Computed properties of BaPdCuGa (R3m)

The starting structure is a calculated one from the Alexandria database (agm005192338).

Structure relaxed by r2SCAN in the program VASP. Also run on that structure: the hybrid HSE06 (VASP). Relaxed separately: PBEsol (Quantum ESPRESSO) and the machine-learned potential MACE-MPA-0.

Computing times, on virtual CPUs of a shared Intel Xeon server
Method | k-points | One run
r2SCAN (VASP) | 10×10×10 | not given
r2SCAN (GPAW) | 10×10×10 | 9.4 min on 4 CPUs
PBEsol (Quantum ESPRESSO) | 10×10×10 | not given
TM (VASP) | 10×10×10 | not given
HSE06 (VASP) | 10×10×10 | not given
MACE-MPA-0 | n/a | under 1 s on 1 CPU
One run is the wall time to compute the 4-atom cell from scratch, at fixed geometry with those k-points, plus any analysis of its bands, orbitals and charges, which differs between methods. HSE06 (VASP) takes its exact exchange from every second k-point along each axis.

The Fermi velocity is from interpolated bands, which at times puts it 10 to 20% too low. HSE06 tends to make a metal's bands too wide and its moments too large, so a GGA is often nearer to measurement. The density of states is a broadened average over interpolated bands, and can be 20% or more from the value at the Fermi level itself.

The crystal is trigonal (R3m). Its primitive cell in extended XYZ format, in Å:
4
Lattice="2.1959 3.8033 0 -2.1959 3.8033 0 0 -2.5356 5.5958" pbc="T T T"
Cu 0 0 3.14
Ga 0 2.536 2.722
Pd 0 5.071 2.4
Ba 0 0 0.006

Property | r2SCAN | HSE06 | PBEsol | MACE-MPA-0
Formation energy (eV/atom) | −0.489 | n/a | −0.440 | −0.453
Volume per atom (Å³) | 23.37 | n/a | 22.59 | 24.05
Bulk modulus (GPa) | n/a | n/a | n/a | 44
Density of states at E_F (states/eV per atom) | 0.58 | 0.49 | 0.61 | n/a
Mean Fermi velocity (10⁵ m/s) | 5.3 | 6.3 | 5.0 | n/a

It has no band gap in r2SCAN. It has none in HSE06 either.

At 0 K, MACE-MPA-0 finds no imaginary vibration in a supercell of 32 atoms.